Magnetic moments of Li2MnTi3O8 (R-3m)

The starting structure is Materials Project mp-756536.

VASP relaxed the atoms and the lattice in PBE+U, with PBE PAW potentials (Li_sv, O, Ti_pv, Mn_pv), a 520 eV cutoff, Gaussian smearing of 0.05 eV, U = 3.9 eV on Mn d and 5×5×5 k-points along the computed cell's own vectors. r2SCAN was run once at that geometry, with no U, from the same starting spins. The spins are collinear and spin–orbit coupling is left out, so no moment has an orbital part. An atom's moment is the part within a sphere round it, so the atoms' moments needn't add up to the cell's. In a test, such moments on V to Ni lay typically 0.2 to 0.4 μB from measured ordered moments. In a test, a search of spin orders like the one below ended with antiparallel spins for three in four known antiferromagnets, and with parallel ones for seven in eight ferromagnets.

Computing times, on virtual CPUs of a shared Intel Xeon server
Method | k-points | Work | Runs | Total CPU time
PBE+U (VASP) | 5×5×5 | 1 cell of 28 atoms, relaxed | 8 | 3.8 h
r2SCAN (VASP) | 5×5×5 | 1 cell of 28 atoms, fixed geometry | 1 | 84 min
A total includes any relaxation, mostly from another method's geometry, and further runs for band edges, spin states, other properties or references, whose cells and meshes can differ.

A machine-learned potential finds that the relaxed structure, once disturbed, distorts and gains about 8 meV per atom or more. The PBE+U formation energy is against the pure elements, each relaxed by the same method but with no U on Mn. It includes the fitted corrections of Wang et al. (2021) that the Materials Project uses: −0.687 eV for each O and −1.668 eV for each Mn. In a test on known compounds, such values lay typically 0.05 eV per atom from measured enthalpies, and over 0.18 in one case of ten. It doesn't show whether the crystal is stable against other compounds.

The crystal is trigonal (R-3m). Its 28-atom cell in fractional coordinates:
a, b, c = 5.969, 5.969, 10.77 Å; α, β, γ = 90°, 106.09°, 120°
Li 0.6146 0.3073 0.9219
Li 0.3854 0.1927 0.5781
Li 0.6146 0.8073 0.4219
Li 0.3854 0.6927 0.0781
O 0.7634 0.3817 0.1451
O 0.2366 0.1183 0.3549
O 0.2095 0.1048 0.8544
O 0.7496 0.6448 0.8544
O 0.7496 0.1048 0.8544
O 0.2504 0.3952 0.6456
O 0.2504 0.8552 0.6456
O 0.7905 0.3952 0.6456
O 0.7634 0.8817 0.6451
O 0.2366 0.6183 0.8549
O 0.2095 0.6048 0.3544
O 0.7496 0.1448 0.3544
O 0.7496 0.6048 0.3544
O 0.2504 0.8952 0.1456
O 0.2504 0.3552 0.1456
O 0.7905 0.8952 0.1456
Ti 0 0.25 0.25
Ti 0 0.75 0.25
Ti 0.5 0.25 0.25
Ti 0 0.75 0.75
Ti 0 0.25 0.75
Ti 0.5 0.75 0.75
Mn 0 0 0
Mn 0 0.5 0.5

Spin moments in μB, in the same order of atoms:
PBE+U: 0.00 0.00 0.00 0.00 0.00 0.00 0.01 0.01 0.01 −0.01 −0.01 −0.01 0.00 0.00 −0.01 −0.01 −0.01 0.01 0.01 0.01 0.00 0.00 0.00 0.00 0.00 0.00 4.55 −4.55
r2SCAN: 0.00 0.00 0.00 0.00 0.00 0.00 0.02 0.02 0.02 −0.02 −0.02 −0.02 0.00 0.00 −0.02 −0.02 −0.02 0.02 0.02 0.02 0.00 0.00 0.00 0.00 0.00 0.00 4.43 −4.43

Property | Method and value
Net spin moment of the 28-atom cell | PBE+U gives 0.00 μB, r2SCAN gives 0.00 μB
Formation energy | PBE+U gives −3.055 eV/atom
Volume | PBE+U gives 11.24 Å³ per atom

In PBE+U the state given has antiparallel spins that cancel, and a gap at the computed k-points. Its spins started with sizes of 5 μB on Mn. The cell was doubled to hold this order. The crystal was first relaxed from a start with parallel spins, and two other patterns of signs were then tried at that geometry. The lower lay 7 meV per atom of Mn below the first state, so it was relaxed in its turn and is the one given. The first had parallel spins, with a net moment of 10.00 μB for this cell. So small a difference leaves the true order open. The relaxation kept the symmetry of the atoms and their starting spins. Any distortions of under 0.02 Å were then averaged out.